Relaxed structures: TiAl3

In TiAl3, every Al atom was replaced by Ga, Ru or Ir. Each began in the structure of TiAl3, and the atoms and the lattice relaxed within its symmetry.

TiAl3 (I4/mmm), relaxed in PBE+SOC (VASP):
{"group": "I4/mmm", "cell": {"a": 3.846, "c": 8.615}, "sites": [["Al", "2b", 0, 0, 0.5], ["Al", "4d", 0, 0.5, 0.25], ["Ti", "2a", 0, 0, 0]]}

TiGa3 (I4/mmm), relaxed in PBE+SOC (VASP):
{"group": "I4/mmm", "cell": {"a": 3.801, "c": 8.817}, "sites": [["Ga", "2b", 0, 0, 0.5], ["Ga", "4d", 0, 0.5, 0.25], ["Ti", "2a", 0, 0, 0]]}

TiRu3 (I4/mmm), relaxed in PBEsol (our DFT code):
{"group": "I4/mmm", "cell": {"a": 3.782, "c": 7.726}, "sites": [["Ru", "2b", 0, 0, 0.5], ["Ru", "4d", 0, 0.5, 0.25], ["Ti", "2a", 0, 0, 0]]}

TiRu3 (I4/mmm), relaxed in PBE+SOC (VASP):
{"group": "I4/mmm", "cell": {"a": 3.819, "c": 7.818}, "sites": [["Ru", "2b", 0, 0, 0.5], ["Ru", "4d", 0, 0.5, 0.25], ["Ti", "2a", 0, 0, 0]]}

TiIr3 (I4/mmm), relaxed in PBE+SOC (VASP):
{"group": "I4/mmm", "cell": {"a": 3.88, "c": 7.787}, "sites": [["Ir", "2b", 0, 0, 0.5], ["Ir", "4d", 0, 0.5, 0.25], ["Ti", "2a", 0, 0, 0]]}

TiIr3 (I4/mmm), relaxed in r2SCAN (our DFT code):
{"group": "I4/mmm", "cell": {"a": 3.857, "c": 7.716}, "sites": [["Ir", "2b", 0, 0, 0.5], ["Ir", "4d", 0, 0.5, 0.25], ["Ti", "2a", 0, 0, 0]]}

TiRu3 (I4/mmm), held on the lattice of TiAl3, relaxed in PBEsol (our DFT code):
{"group": "I4/mmm", "cell": {"a": 3.817, "c": 8.546}, "sites": [["Ru", "2b", 0, 0, 0.5], ["Ru", "4d", 0, 0.5, 0.25], ["Ti", "2a", 0, 0, 0]]}

TiRu3 (I4/mmm), held on the lattice of TiAl3, relaxed in PBE+SOC (VASP):
{"group": "I4/mmm", "cell": {"a": 3.846, "c": 8.615}, "sites": [["Ru", "2b", 0, 0, 0.5], ["Ru", "4d", 0, 0.5, 0.25], ["Ti", "2a", 0, 0, 0]]}
